Relaxed structures: LaPt2AlSi

One point defect at a time was put into LaPt2AlSi: Pt vacancy (4-fold site); Al-on-Pt antisite (5-fold site). The perfect cell has 40 atoms. Its lattice was held, and the atoms relaxed.

LaPt2AlSi (P4/nmm), relaxed in r2SCAN:
{"group": "P4/nmm", "origin": 2, "cell": {"a": 4.293, "c": 10.23}, "sites": [["Al", "2b", 0.25, 0.75, 0.5], ["La", "2c", 0.25, 0.25, 0.2473], ["Pt", "2a", 0.25, 0.75, 0], ["Pt", "2c", 0.25, 0.25, 0.6378], ["Si", "2c", 0.25, 0.25, 0.8748]]}

LaPt2AlSi (P4/nmm), relaxed in PBEsol:
{"group": "P4/nmm", "origin": 2, "cell": {"a": 4.253, "c": 10.21}, "sites": [["Al", "2b", 0.25, 0.75, 0.5], ["La", "2c", 0.25, 0.25, 0.2469], ["Pt", "2a", 0.25, 0.75, 0], ["Pt", "2c", 0.25, 0.25, 0.6383], ["Si", "2c", 0.25, 0.25, 0.8739]]}

LaPt2AlSi (P4/nmm), relaxed in r2SCAN+SOC:
{"group": "P4/nmm", "origin": 2, "cell": {"a": 4.288, "c": 10.22}, "sites": [["Al", "2b", 0.25, 0.75, 0.5], ["La", "2c", 0.25, 0.25, 0.2474], ["Pt", "2a", 0.25, 0.75, 0], ["Pt", "2c", 0.25, 0.25, 0.6377], ["Si", "2c", 0.25, 0.25, 0.8747]]}

A neutral Pt vacancy (4-fold site) in LaPt2AlSi (P4/nmm), 40-atom cell, relaxed in r2SCAN:
{"group": "I-4m2", "cell": {"a": 8.585, "c": 20.46}, "sites": [["Al", "2c", 0, 0.5, 0.25], ["Al", "2d", 0, 0.5, 0.75], ["Al", "4e", 0, 0, 0.2495], ["Al", "8h", 0.2499, 0.2501, 0.75], ["La", "8i", 0, 0.2476, 0.8791], ["La", "8i", 0, 0.25, 0.3761], ["Pt", "2b", 0, 0, 0.5], ["Pt", "4f", 0, 0.5, 0.5003], ["Pt", "8g", 0.2496, 0.2496, 0], ["Pt", "8i", 0, 0.2489, 0.1801], ["Pt", "8i", 0, 0.2503, 0.6813], ["Si", "8i", 0, 0.2497, 0.563], ["Si", "8i", 0, 0.2576, 0.0612]]}

A neutral Pt vacancy (4-fold site) in LaPt2AlSi (P4/nmm), 40-atom cell, relaxed in PBEsol:
{"group": "I-4m2", "cell": {"a": 8.505, "c": 20.42}, "sites": [["Al", "2c", 0, 0.5, 0.25], ["Al", "2d", 0, 0.5, 0.75], ["Al", "4e", 0, 0, 0.2495], ["Al", "8h", 0.2496, 0.2504, 0.25], ["La", "8i", 0, 0.2486, 0.8787], ["La", "8i", 0, 0.251, 0.3765], ["Pt", "2b", 0, 0, 0.5], ["Pt", "4f", 0, 0.5, 0.5009], ["Pt", "8g", 0.2496, 0.2496, 0.5], ["Pt", "8i", 0, 0.2489, 0.1794], ["Pt", "8i", 0, 0.25, 0.6812], ["Si", "8i", 0, 0.2493, 0.5636], ["Si", "8i", 0, 0.2544, 0.0608]]}

A neutral Pt vacancy (4-fold site) in LaPt2AlSi (P4/nmm), 40-atom cell, relaxed in r2SCAN+SOC:
{"group": "I-4m2", "cell": {"a": 8.575, "c": 20.439}, "sites": [["Al", "2c", 0, 0.5, 0.25], ["Al", "2d", 0, 0.5, 0.75], ["Al", "4e", 0, 0, 0.2495], ["Al", "8h", 0.2499, 0.2501, 0.75], ["La", "8i", 0, 0.2479, 0.8789], ["La", "8i", 0, 0.25, 0.3761], ["Pt", "2b", 0, 0, 0.5], ["Pt", "4f", 0, 0.5, 0.5005], ["Pt", "8g", 0.2497, 0.2497, 0], ["Pt", "8i", 0, 0.2489, 0.1801], ["Pt", "8i", 0, 0.2503, 0.6814], ["Si", "8i", 0, 0.2496, 0.5632], ["Si", "8i", 0, 0.2576, 0.0612]]}

A neutral Al-on-Pt antisite (5-fold site) in LaPt2AlSi (P4/nmm), 40-atom cell, relaxed in r2SCAN:
{"group": "I4mm", "cell": {"a": 8.585, "c": 20.46}, "sites": [["Al", "2a", 0, 0, 0.3228], ["Al", "8d", 0, 0.25, 0.7492], ["Al", "8d", 0, 0.2566, 0.2495], ["La", "2a", 0, 0, 0.1232], ["La", "2a", 0, 0, 0.6233], ["La", "4b", 0, 0.5, 0.1228], ["La", "8c", 0.2494, 0.2494, 0.8756], ["Pt", "2a", 0, 0, 0.8178], ["Pt", "4b", 0, 0.5, 0.3191], ["Pt", "8c", 0.2488, 0.2488, 0.1812], ["Pt", "8d", 0, 0.2462, 0.9995], ["Pt", "8d", 0, 0.2569, 0.501], ["Si", "2a", 0, 0, 0.4453], ["Si", "2a", 0, 0, 0.9357], ["Si", "4b", 0, 0.5, 0.4368], ["Si", "8c", 0.2489, 0.2489, 0.5625]]}

A neutral Al-on-Pt antisite (5-fold site) in LaPt2AlSi (P4/nmm), 40-atom cell, relaxed in PBEsol:
{"group": "I4mm", "cell": {"a": 8.505, "c": 20.42}, "sites": [["Al", "2a", 0, 0, 0.3234], ["Al", "8d", 0, 0.2499, 0.7493], ["Al", "8d", 0, 0.2554, 0.2494], ["La", "2a", 0, 0, 0.1225], ["La", "2a", 0, 0, 0.6231], ["La", "4b", 0, 0.5, 0.1228], ["La", "8c", 0.2491, 0.2491, 0.8759], ["Pt", "2a", 0, 0, 0.8182], ["Pt", "4b", 0, 0.5, 0.3191], ["Pt", "8c", 0.249, 0.249, 0.1809], ["Pt", "8d", 0, 0.2472, 0.9996], ["Pt", "8d", 0, 0.2559, 0.501], ["Si", "2a", 0, 0, 0.4445], ["Si", "2a", 0, 0, 0.9355], ["Si", "4b", 0, 0.5, 0.4361], ["Si", "8c", 0.2493, 0.2493, 0.5631]]}

A neutral Al-on-Pt antisite (5-fold site) in LaPt2AlSi (P4/nmm), 40-atom cell, relaxed in r2SCAN+SOC:
{"group": "I4mm", "cell": {"a": 8.575, "c": 20.439}, "sites": [["Al", "2a", 0, 0, 0.323], ["Al", "8d", 0, 0.25, 0.7492], ["Al", "8d", 0, 0.2566, 0.2493], ["La", "2a", 0, 0, 0.1229], ["La", "2a", 0, 0, 0.6232], ["La", "4b", 0, 0.5, 0.123], ["La", "8c", 0.2494, 0.2494, 0.8757], ["Pt", "2a", 0, 0, 0.8176], ["Pt", "4b", 0, 0.5, 0.3189], ["Pt", "8c", 0.2488, 0.2488, 0.1812], ["Pt", "8d", 0, 0.246, 0.9995], ["Pt", "8d", 0, 0.2578, 0.5011], ["Si", "2a", 0, 0, 0.4457], ["Si", "2a", 0, 0, 0.9354], ["Si", "4b", 0, 0.5, 0.4365], ["Si", "8c", 0.2488, 0.2488, 0.5627]]}
